Crystal record: Au7In3 (P-3c1)

The starting structure is Materials Project mp-567550.

We optimised the atoms and lattice with plane-wave r2SCAN in our DFT code, keeping the symmetry. For comparison we relaxed it with PBEsol (our DFT code) and the machine-learned potential PET-MAD-S 1.6.

Computing times, on virtual CPUs of a shared AMD EPYC server
Method | k-points | One run
r2SCAN (our DFT code) | 4×3×3 | 79 s on 16 CPUs
r2SCAN (VASP) | 4×3×3 | not given
PBEsol (our DFT code) | 4×3×3 | 2.2 min on 12 CPUs
revTPSS (VASP) | 4×3×3 | not given
PET-MAD-S 1.6 | n/a | under 1 s on 1 CPU
One run is the wall time to compute the 60-atom cell from scratch, at fixed geometry with those k-points, plus any analysis of its bands, orbitals and charges, which differs between methods.

The density of states is a broadened average over interpolated bands, and can be 20% or more from the value at the Fermi level itself. The k-mesh alone can make changes of about 3% in the density of states, so its trend here is hardly resolved.

Trigonal, P-3c1 (No. 165), with a = 12.398 Å, c = 8.643 Å
In 12g (0.1479, 0.6644, 0.037), 6f (0, 0.1774, 3/4)
Au 12g (0.2271, 0.0082, 0.081), 12g (0.4321, 0.3310, 0.133), 12g (0.1273, 0.4575, 0.204), 4d (2/3, 1/3, 0.167), 2b (0, 0, 0)

At 0 K, PBEsol finds no imaginary vibration at the zone centre, though PET-MAD-S 1.6 finds it unstable, with imaginary vibration at the zone centre (down to 28i cm⁻¹).

Method | Formation energy (eV/atom) | Bulk modulus (GPa) | Density of states within 0.4 eV of E_F (states/eV per atom)
r2SCAN | −0.171 | n/a | 0.24
PBEsol | −0.157 | 126 | 0.24
PET-MAD-S 1.6 | −0.136 | 88 | n/a